Re3MoSe2Te6 (P3m1)

This crystal was modelled from W3MoSe2Te6 (P3m1) by replacing W by Re.

How was it computed?
r2SCAN+rVV10: meta-GGA DFT (our DFT code), gave the structure
HSE06: hybrid DFT (our DFT code), at the r2SCAN+rVV10 geometry

Computing times, on virtual CPUs of a shared AMD EPYC server
Method | k-points | One run
r2SCAN+rVV10 (our DFT code) | 10×10×1 | 1.7 min on 2 CPUs
r2SCAN+rVV10 (VASP) | 10×10×1 | not given
SCAN (VASP) | 10×10×1 | not given
HSE06 (our DFT code) | 10×10×1 | 2.5 min on 12 CPUs
One run is the wall time to compute the 12-atom cell from scratch, at fixed geometry with those k-points, plus any analysis of its bands, orbitals and charges, which differs between methods.

A machine-learned potential finds that this structure, once disturbed, distorts and gains at least 75 meV per atom. r2SCAN+rVV10 tends to overstate a metal's moments. HSE06 tends to make a metal's bands too wide and its moments too large, so a GGA is often nearer to measurement. The density of states is a broadened average over interpolated bands, and can be 20% or more from the value at the Fermi level itself. Bulk Re3MoSe2Te6 was computed with parallel spins. At its relaxed geometry under rVV10, the lower of two antiparallel starts ends within 15 meV per magnetic atom, so the true order is left open. That test may not hold for r2SCAN+rVV10, which finds much larger moments.

Where are the atoms?
{"space_group": "P3m1 (No. 156)", "abc_angstrom": [3.549, 3.549, 27.006], "angles": [90, 90, 120], "sites": [["Se", "1b", 0.3333, 0.6667, 0.4459], ["Se", "1b", 0.3333, 0.6667, 0.5568], ["Mo", "1b", 0.3333, 0.6667, 0.2567], ["Te", "1a", 0, 0, 0.1904], ["Te", "1a", 0, 0, 0.3231], ["Te", "1a", 0, 0, 0.6786], ["Te", "1a", 0, 0, 0.807], ["Te", "1b", 0.3333, 0.6667, 0.0615], ["Te", "1b", 0.3333, 0.6667, 0.9332], ["Re", "1a", 0, 0, 0.9975], ["Re", "1a", 0, 0, 0.5013], ["Re", "1b", 0.3333, 0.6667, 0.7426]]}

What does the calculation predict?
Method | Formation energy (eV/atom) | Spin moment per atom (μB) | Volume per atom (Å³) | Density of states within 0.4 eV of E_F (states/eV per atom)
r2SCAN+rVV10 | −0.011 | 0.19 | 24.55 | 0.43
HSE06 | n/a | 0.20 | n/a | 0.29

It has no band gap in r2SCAN+rVV10, and the states at the Fermi level are mainly Re d. It has none in HSE06 either. Local-orbital LDA in the program SIESTA disagrees on the density of states within 0.4 eV of E_F, giving 0.70 states/eV per atom. LDA in the program GPAW disagrees on the density of states within 0.4 eV of E_F, giving 0.70 states/eV per atom.